Relaxed structures: Nb6C5

The amount of O in Nb6C5 was varied, by putting it in place of one C atom (site 3 of 3) in cells of 33 and 11 atoms. In each cell the atoms and the lattice relaxed.

O substituting for C (site 3 of 3) in Nb6C5 (C2/m), 6.67% O, relaxed in PBEsol (VASP):
33
Lattice="-0.8877 -4.7185 -5.1089 -0.8877 4.7185 -5.1089 7.2626 0 -5.1153" pbc="T T T"
Nb 3.594 -0.011 -13.98
C 4.567 -1.569 -12.775
C 4.573 1.57 -12.767
Nb 5.565 0.007 -11.572
Nb 5.393 -3.049 -11.48
Nb 0.163 -0.062 -11.494
Nb 5.448 3.081 -11.506
C 0.948 -1.557 -10.22
C 6.369 -1.557 -10.224
C 0.935 1.545 -10.225
Nb 1.924 -3.049 -8.964
Nb 4.604 -1.65 -8.908
Nb 1.751 0.007 -8.872
Nb 4.61 1.654 -8.923
Nb 1.868 3.081 -8.939
C 2.749 -1.569 -7.669
C 0.027 0.006 -7.664
C 5.469 0.006 -7.663
C 2.744 1.57 -7.677
Nb 3.722 -0.011 -6.464
Nb 3.594 -3.064 -6.412
Nb 0.911 -1.609 -6.396
Nb 0.886 1.637 -6.407
Nb 3.6 3.068 -6.427
C 4.546 -1.559 -5.113
C -0.881 1.545 -5.104
C 4.546 1.563 -5.113
Nb 0.055 -3.081 -3.813
Nb -0.11 -0.062 -3.835
Nb 0.031 3.11 -3.824
C 0.915 -1.555 -2.556
C 3.622 0.006 -2.563
O 0.915 1.56 -2.556

O substituting for C (site 3 of 3) in Nb6C5 (C2/m), 20% O, relaxed in PBEsol (VASP):
11
Lattice="-1.8464 0 5.1006 2.719 -4.7114 -0.0106 2.719 4.7114 -0.0106" pbc="T T T"
C 2.719 -1.581 -0.011
C 2.719 1.555 -0.011
Nb 1.001 1.629 1.245
Nb 0.884 -1.557 1.27
Nb 3.509 -0.068 1.277
O 1.796 -3.141 2.54
C 1.796 0.012 2.54
C 1.796 3.145 2.54
Nb 2.708 -1.557 3.81
Nb 0.083 -0.068 3.802
Nb 2.59 1.629 3.835
